Crystal record: Y3MoRu4 (P4/mmm)

Y3MoRu4 was derived from Y3NbRu4 (P4/mmm) by replacing Nb by Mo.

We optimised the atoms and lattice with plane-wave r2SCAN in our DFT code, keeping the symmetry. For comparison we relaxed it with the hybrid HSE06 (our DFT code) and PBEsol (our DFT code).

Computing times, on virtual CPUs of a shared AMD EPYC server
Method | k-points | One run
r2SCAN (our DFT code) | 11×11×3 | 39 s on 1 CPU
PBEsol (our DFT code) | 11×11×3 | 26 s on 1 CPU
TM (VASP) | 11×11×3 | not given
LAK (VASP) | 11×11×3 | not given
HSEsol (our DFT code) | 9×9×3 | 47 s on 6 CPUs
HSE06 (our DFT code) | 9×9×3 | 44 s on 6 CPUs
One run is the wall time to compute the 8-atom cell from scratch, at fixed geometry with those k-points, plus any analysis of its bands, orbitals and charges, which differs between methods.

The resistivity is only the part that phonons cause in a perfect, ordered crystal, by the Boltzmann equation with harmonic phonons and no thermal expansion. In tests, half of 74 compounds measured 1.1 to 2 times r2SCAN's value, or 1.2 to 2.1 times PBEsol's, in part from their defects. A quarter measured more, carbides often several times as much, and a few about a third less than was computed. The mean over directions is the inverse of the mean conductivity, and is near a polycrystal's value. HSE06 tends to make a metal's bands too wide and its moments too large, so a GGA is often nearer to measurement.

Property | r2SCAN | HSE06 | PBEsol
Formation energy (eV/atom) | −0.169 | −0.247 | −0.110
Volume per atom (Å³) | 18.22 | 18.02 | 17.70
Resistivity from phonons at 300 K (mean over directions), in μΩ cm | 23.89 | n/a | 25.07
Bulk modulus (GPa) | n/a | n/a | 149

It has no band gap in r2SCAN, and the states at the Fermi level are mainly Ru d and Mo d. It has none in HSEsol or HSE06 either.

At 0 K, r2SCAN finds no imaginary vibration in a supercell of 256 atoms.

data_Y3MoRu4
_symmetry_space_group_name_H-M 'P4/mmm'
_symmetry_Int_Tables_number 123
_cell_length_a 3.283
_cell_length_b 3.283
_cell_length_c 13.526
_cell_angle_alpha 90
_cell_angle_beta 90
_cell_angle_gamma 90
loop_
_atom_site_label
_atom_site_fract_x
_atom_site_fract_y
_atom_site_fract_z
Y1 0 0 0
Y2 0 0 0.2534
Mo1 0 0 0.5
Ru1 0.5 0.5 0.1301
Ru2 0.5 0.5 0.3962